Relaxed structures: V12GeAs3

In V12GeAs3, every Ge atom was replaced by Sn or Pb. Each began in the structure of V12GeAs3, and the atoms and the lattice relaxed within its symmetry.

V12GeAs3 (Fm-3), relaxed in vdW-DF3-opt2 (Quantum ESPRESSO):
{"group": "Fm-3", "cell": {"a": 9.417}, "sites": [["As", "4b", 0, 0, 0.5], ["As", "8c", 0.25, 0.25, 0.25], ["Ge", "4a", 0, 0, 0], ["V", "48h", 0, 0.2499, 0.3742]]}

V12SnAs3 (Fm-3), relaxed in PBEsol (GPAW):
{"group": "Fm-3", "cell": {"a": 9.489}, "sites": [["As", "4b", 0, 0, 0.5], ["As", "8c", 0.25, 0.25, 0.25], ["Sn", "4a", 0, 0, 0], ["V", "48h", 0, 0.2438, 0.3721]]}

V12PbAs3 (Fm-3), relaxed in PBEsol (GPAW):
{"group": "Fm-3", "cell": {"a": 9.52}, "sites": [["As", "4b", 0, 0, 0.5], ["As", "8c", 0.25, 0.25, 0.25], ["Pb", "4a", 0, 0, 0], ["V", "48h", 0, 0.242, 0.3714]]}

V12PbAs3 (Fm-3), relaxed in vdW-DF3-opt2 (Quantum ESPRESSO):
{"group": "Fm-3", "cell": {"a": 9.551}, "sites": [["As", "4b", 0, 0, 0.5], ["As", "8c", 0.25, 0.25, 0.25], ["Pb", "4a", 0, 0, 0], ["V", "48h", 0, 0.2421, 0.3711]]}

V12PbAs3 (Fm-3), held on the lattice of V12GeAs3, relaxed in r2SCAN (VASP):
{"group": "Fm-3", "cell": {"a": 9.436}, "sites": [["As", "4b", 0, 0, 0.5], ["As", "8c", 0.25, 0.25, 0.25], ["Pb", "4a", 0, 0, 0], ["V", "48h", 0, 0.2423, 0.3715]]}

V12PbAs3 (Fm-3), held on the lattice of V12GeAs3, relaxed in PBEsol (GPAW):
{"group": "Fm-3", "cell": {"a": 9.391}, "sites": [["As", "4b", 0, 0, 0.5], ["As", "8c", 0.25, 0.25, 0.25], ["Pb", "4a", 0, 0, 0], ["V", "48h", 0, 0.2422, 0.3715]]}
